Relaxed structures: Ti3Ru

In Ti3Ru, one Ti atom in 24 (14-fold site) was replaced by Mg, Hf or Ta. All runs used one cell of 32 atoms, in which the atoms and the lattice relaxed.

Ti3Ru (P4/mmm), relaxed in HSE06:
{"group": "P4/mmm", "cell": {"a": 3.044, "c": 6.771}, "sites": [["Ru", "1b", 0, 0, 0.5], ["Ti", "1a", 0, 0, 0], ["Ti", "2h", 0.5, 0.5, 0.2766]]}

Mg substituting for Ti (14-fold site) in Ti3Ru (P4/mmm), 1 in 24, relaxed in r2SCAN:
{"group": "I4/mmm", "cell": {"a": 8.71, "c": 13.403}, "sites": [["Mg", "2a", 0, 0, 0], ["Ru", "4d", 0, 0.5, 0.25], ["Ru", "4e", 0, 0, 0.2457], ["Ru", "8f", 0.25, 0.25, 0.25], ["Ti", "2b", 0, 0, 0.5], ["Ti", "4c", 0, 0.5, 0], ["Ti", "8h", 0.2389, 0.2389, 0.5], ["Ti", "16n", 0, 0.2475, 0.3631], ["Ti", "16n", 0, 0.2568, 0.1386]]}

Mg substituting for Ti (14-fold site) in Ti3Ru (P4/mmm), 1 in 24, relaxed in PBEsol:
{"group": "I4/mmm", "cell": {"a": 8.635, "c": 13.246}, "sites": [["Mg", "2a", 0, 0, 0], ["Ru", "4d", 0, 0.5, 0.25], ["Ru", "4e", 0, 0, 0.2463], ["Ru", "8f", 0.25, 0.25, 0.25], ["Ti", "2b", 0, 0, 0.5], ["Ti", "4c", 0, 0.5, 0], ["Ti", "8h", 0.24, 0.24, 0.5], ["Ti", "16n", 0, 0.248, 0.3635], ["Ti", "16n", 0, 0.2557, 0.1372]]}

Mg substituting for Ti (14-fold site) in Ti3Ru (P4/mmm), 1 in 24, relaxed in r2SCAN+SOC:
{"group": "I4/mmm", "cell": {"a": 8.708, "c": 13.407}, "sites": [["Mg", "2a", 0, 0, 0], ["Ru", "4d", 0, 0.5, 0.25], ["Ru", "4e", 0, 0, 0.2462], ["Ru", "8f", 0.25, 0.25, 0.25], ["Ti", "2b", 0, 0, 0.5], ["Ti", "4c", 0, 0.5, 0], ["Ti", "8h", 0.2393, 0.2393, 0.5], ["Ti", "16n", 0, 0.2475, 0.3631], ["Ti", "16n", 0, 0.2566, 0.1387]]}

Mg substituting for Ti (14-fold site) in Ti3Ru (P4/mmm), 1 in 24, relaxed in HSE06:
{"group": "I4/mmm", "cell": {"a": 8.669, "c": 13.474}, "sites": [["Mg", "2a", 0, 0, 0], ["Ru", "4d", 0, 0.5, 0.25], ["Ru", "4e", 0, 0, 0.2452], ["Ru", "8f", 0.25, 0.25, 0.25], ["Ti", "2b", 0, 0, 0.5], ["Ti", "4c", 0, 0.5, 0], ["Ti", "8h", 0.2371, 0.2371, 0.5], ["Ti", "16n", 0, 0.2472, 0.3633], ["Ti", "16n", 0, 0.2584, 0.1402]]}

Hf substituting for Ti (14-fold site) in Ti3Ru (P4/mmm), 1 in 24, relaxed in r2SCAN:
{"group": "I4/mmm", "cell": {"a": 8.669, "c": 13.555}, "sites": [["Hf", "2a", 0, 0, 0], ["Ru", "4d", 0, 0.5, 0.25], ["Ru", "4e", 0, 0, 0.2504], ["Ru", "8f", 0.25, 0.25, 0.25], ["Ti", "2b", 0, 0, 0.5], ["Ti", "4c", 0, 0.5, 0], ["Ti", "8h", 0.2481, 0.2481, 0.5], ["Ti", "16n", 0, 0.2488, 0.3632], ["Ti", "16n", 0, 0.2527, 0.14]]}

Hf substituting for Ti (14-fold site) in Ti3Ru (P4/mmm), 1 in 24, relaxed in PBEsol:
{"group": "I4/mmm", "cell": {"a": 8.596, "c": 13.393}, "sites": [["Hf", "2a", 0, 0, 0], ["Ru", "4d", 0, 0.5, 0.25], ["Ru", "4e", 0, 0, 0.2507], ["Ru", "8f", 0.25, 0.25, 0.25], ["Ti", "2b", 0, 0, 0.5], ["Ti", "4c", 0, 0.5, 0], ["Ti", "8h", 0.2486, 0.2486, 0.5], ["Ti", "16n", 0, 0.2491, 0.3642], ["Ti", "16n", 0, 0.2525, 0.1392]]}

Hf substituting for Ti (14-fold site) in Ti3Ru (P4/mmm), 1 in 24, relaxed in r2SCAN+SOC:
{"group": "I4/mmm", "cell": {"a": 8.675, "c": 13.534}, "sites": [["Hf", "2a", 0, 0, 0], ["Ru", "4d", 0, 0.5, 0.25], ["Ru", "4e", 0, 0, 0.2504], ["Ru", "8f", 0.25, 0.25, 0.25], ["Ti", "2b", 0, 0, 0.5], ["Ti", "4c", 0, 0.5, 0], ["Ti", "8h", 0.2482, 0.2482, 0.5], ["Ti", "16n", 0, 0.2489, 0.3633], ["Ti", "16n", 0, 0.2527, 0.1399]]}

Hf substituting for Ti (14-fold site) in Ti3Ru (P4/mmm), 1 in 24, relaxed in HSE06:
{"group": "I4/mmm", "cell": {"a": 8.622, "c": 13.633}, "sites": [["Hf", "2a", 0, 0, 0], ["Ru", "4d", 0, 0.5, 0.25], ["Ru", "4e", 0, 0, 0.2496], ["Ru", "8f", 0.25, 0.25, 0.25], ["Ti", "2b", 0, 0, 0.5], ["Ti", "4c", 0, 0.5, 0], ["Ti", "8h", 0.2462, 0.2462, 0.5], ["Ti", "16n", 0, 0.2479, 0.3627], ["Ti", "16n", 0, 0.2537, 0.1411]]}

Ta substituting for Ti (14-fold site) in Ti3Ru (P4/mmm), 1 in 24, relaxed in r2SCAN:
{"group": "I4/mmm", "cell": {"a": 8.659, "c": 13.478}, "sites": [["Ru", "4d", 0, 0.5, 0.25], ["Ru", "4e", 0, 0, 0.2508], ["Ru", "8f", 0.25, 0.25, 0.25], ["Ta", "2a", 0, 0, 0], ["Ti", "2b", 0, 0, 0.5], ["Ti", "4c", 0, 0.5, 0], ["Ti", "8h", 0.2488, 0.2488, 0], ["Ti", "16n", 0, 0.2502, 0.363], ["Ti", "16n", 0, 0.2502, 0.1383]]}

Ta substituting for Ti (14-fold site) in Ti3Ru (P4/mmm), 1 in 24, relaxed in PBEsol:
{"group": "I4/mmm", "cell": {"a": 8.588, "c": 13.315}, "sites": [["Ru", "4d", 0, 0.5, 0.25], ["Ru", "4e", 0, 0, 0.2505], ["Ru", "8f", 0.25, 0.25, 0.25], ["Ta", "2a", 0, 0, 0], ["Ti", "2b", 0, 0, 0.5], ["Ti", "4c", 0, 0.5, 0], ["Ti", "8h", 0.2497, 0.2497, 0], ["Ti", "16n", 0, 0.2501, 0.3638], ["Ti", "16n", 0, 0.2503, 0.1371]]}

Ta substituting for Ti (14-fold site) in Ti3Ru (P4/mmm), 1 in 24, relaxed in r2SCAN+SOC:
{"group": "I4/mmm", "cell": {"a": 8.663, "c": 13.461}, "sites": [["Ru", "4d", 0, 0.5, 0.25], ["Ru", "4e", 0, 0, 0.2508], ["Ru", "8f", 0.25, 0.25, 0.25], ["Ta", "2a", 0, 0, 0], ["Ti", "2b", 0, 0, 0.5], ["Ti", "4c", 0, 0.5, 0], ["Ti", "8h", 0.2486, 0.2486, 0], ["Ti", "16n", 0, 0.2502, 0.1381], ["Ti", "16n", 0, 0.2502, 0.3631]]}

Ta substituting for Ti (14-fold site) in Ti3Ru (P4/mmm), 1 in 24, relaxed in HSE06:
{"group": "I4/mmm", "cell": {"a": 8.606, "c": 13.572}, "sites": [["Ru", "4d", 0, 0.5, 0.25], ["Ru", "4e", 0, 0, 0.2491], ["Ru", "8f", 0.25, 0.25, 0.25], ["Ta", "2a", 0, 0, 0], ["Ti", "2b", 0, 0, 0.5], ["Ti", "4c", 0, 0.5, 0], ["Ti", "8h", 0.247, 0.247, 0.5], ["Ti", "16n", 0, 0.2487, 0.3622], ["Ti", "16n", 0, 0.2516, 0.1393]]}
